Relaxed structures: TiFePd4

One point defect at a time was put into TiFePd4: Ti vacancy; Pd-on-Fe antisite; Pd vacancy (site 1 of 2). The perfect cell has 36 atoms. Its lattice was held, and the atoms relaxed.

TiFePd4 (Cmmm), spin-polarized, relaxed in r2SCAN:
{"group": "Cmmm", "cell": {"a": 3.9, "b": 11.388, "c": 3.935}, "sites": [["Fe", "2c", 0, 0.5, 0.5], ["Pd", "4i", 0, 0.3429, 0], ["Pd", "4j", 0, 0.1598, 0.5], ["Ti", "2a", 0, 0, 0]]}

TiFePd4 (Cmmm), spin-polarized, relaxed in PBEsol:
{"group": "Cmmm", "cell": {"a": 3.868, "b": 11.303, "c": 3.862}, "sites": [["Fe", "2c", 0, 0.5, 0.5], ["Pd", "4i", 0, 0.3421, 0], ["Pd", "4j", 0, 0.1602, 0.5], ["Ti", "2a", 0, 0, 0]]}

A neutral Ti vacancy in TiFePd4 (Cmmm), 36-atom cell, spin-polarized, relaxed in r2SCAN (doubtful):
{"group": "Cmmm", "cell": {"a": 11.388, "b": 11.699, "c": 7.869}, "sites": [["Fe", "4l", 0, 0.5, 0.2539], ["Fe", "8n", 0, 0.1616, 0.2407], ["Pd", "4g", 0.1559, 0.5, 0], ["Pd", "4h", 0.1616, 0.5, 0.5], ["Pd", "8o", 0.1584, 0, 0.2471], ["Pd", "8p", 0.1575, 0.1646, 0], ["Pd", "8q", 0.1548, 0.167, 0.5], ["Pd", "16r", 0.1589, 0.3325, 0.2499], ["Ti", "2d", 0, 0, 0.5], ["Ti", "4i", 0, 0.3296, 0], ["Ti", "4j", 0, 0.337, 0.5]]}

A neutral Ti vacancy in TiFePd4 (Cmmm), 36-atom cell, spin-polarized, relaxed in PBEsol:
{"group": "Cmmm", "cell": {"a": 11.303, "b": 11.603, "c": 7.725}, "sites": [["Fe", "4l", 0, 0.5, 0.2541], ["Fe", "8n", 0, 0.1655, 0.2445], ["Pd", "4g", 0.1599, 0.5, 0], ["Pd", "4h", 0.1643, 0.5, 0.5], ["Pd", "8o", 0.1547, 0, 0.2451], ["Pd", "8p", 0.1551, 0.1659, 0], ["Pd", "8q", 0.1552, 0.1675, 0.5], ["Pd", "16r", 0.1605, 0.3334, 0.2498], ["Ti", "2d", 0, 0, 0.5], ["Ti", "4i", 0, 0.3357, 0], ["Ti", "4j", 0, 0.3404, 0.5]]}

A neutral Pd-on-Fe antisite in TiFePd4 (Cmmm), 36-atom cell, spin-polarized, relaxed in r2SCAN (doubtful):
{"group": "Cmmm", "cell": {"a": 11.388, "b": 11.699, "c": 7.869}, "sites": [["Fe", "2c", 0, 0.5, 0.5], ["Fe", "4i", 0, 0.1658, 0], ["Fe", "4j", 0, 0.1658, 0.5], ["Pd", "2b", 0, 0.5, 0], ["Pd", "4g", 0.16, 0, 0], ["Pd", "4h", 0.16, 0, 0.5], ["Pd", "8o", 0.1599, 0.5, 0.2542], ["Pd", "8p", 0.1626, 0.3305, 0], ["Pd", "8q", 0.1585, 0.3322, 0.5], ["Pd", "16r", 0.1561, 0.1669, 0.251], ["Ti", "4k", 0, 0, 0.2504], ["Ti", "8n", 0, 0.336, 0.2462]]}

A neutral Pd-on-Fe antisite in TiFePd4 (Cmmm), 36-atom cell, spin-polarized, relaxed in PBEsol:
{"group": "Cmmm", "cell": {"a": 11.303, "b": 11.603, "c": 7.725}, "sites": [["Fe", "2c", 0, 0.5, 0.5], ["Fe", "4i", 0, 0.1669, 0], ["Fe", "4j", 0, 0.1649, 0.5], ["Pd", "2b", 0, 0.5, 0], ["Pd", "4g", 0.1595, 0, 0], ["Pd", "4h", 0.1606, 0, 0.5], ["Pd", "8o", 0.161, 0.5, 0.2542], ["Pd", "8p", 0.1631, 0.3313, 0], ["Pd", "8q", 0.1595, 0.3323, 0.5], ["Pd", "16r", 0.1571, 0.1669, 0.2508], ["Ti", "4k", 0, 0, 0.2517], ["Ti", "8n", 0, 0.3342, 0.2499]]}

A neutral Pd vacancy (site 1 of 2) in TiFePd4 (Cmmm), 36-atom cell, spin-polarized, relaxed in r2SCAN (doubtful):
{"group": "Amm2", "cell": {"a": 7.869, "b": 11.699, "c": 11.388}, "sites": [["Fe", "4c", 0.2475, 0, 0.835], ["Fe", "8f", 0.2502, 0.1679, 0.3336], ["Pd", "2a", 0, 0, 0.6784], ["Pd", "2b", 0.5, 0, 0.6758], ["Pd", "2b", 0.5, 0, 0.9903], ["Pd", "4c", 0.2486, 0, 0.173], ["Pd", "4c", 0.2497, 0, 0.4922], ["Pd", "4d", 0, 0.1664, 0.1761], ["Pd", "4d", 0, 0.167, 0.4912], ["Pd", "4e", 0.5, 0.1668, 0.4901], ["Pd", "4e", 0.5, 0.1669, 0.175], ["Pd", "8f", 0.2449, 0.1633, 0.9929], ["Pd", "8f", 0.2498, 0.1664, 0.6734], ["Ti", "2a", 0, 0, 0.3327], ["Ti", "2b", 0.5, 0, 0.3306], ["Ti", "4d", 0, 0.166, 0.8345], ["Ti", "4e", 0.5, 0.1664, 0.8336]]}

A neutral Pd vacancy (site 1 of 2) in TiFePd4 (Cmmm), 36-atom cell, spin-polarized, relaxed in PBEsol:
{"group": "Amm2", "cell": {"a": 7.725, "b": 11.603, "c": 11.303}, "sites": [["Fe", "4c", 0.2495, 0, 0.8338], ["Fe", "8f", 0.2504, 0.1683, 0.334], ["Pd", "2a", 0, 0, 0.6766], ["Pd", "2b", 0.5, 0, 0.6745], ["Pd", "2b", 0.5, 0, 0.9914], ["Pd", "4c", 0.2481, 0, 0.1729], ["Pd", "4c", 0.2499, 0, 0.4928], ["Pd", "4d", 0, 0.1668, 0.1762], ["Pd", "4d", 0, 0.1676, 0.4916], ["Pd", "4e", 0.5, 0.1665, 0.1743], ["Pd", "4e", 0.5, 0.1675, 0.491], ["Pd", "8f", 0.2443, 0.1623, 0.9932], ["Pd", "8f", 0.2497, 0.1665, 0.6729], ["Ti", "2a", 0, 0, 0.3329], ["Ti", "2b", 0.5, 0, 0.3309], ["Ti", "4d", 0, 0.1645, 0.835], ["Ti", "4e", 0.5, 0.1669, 0.8335]]}
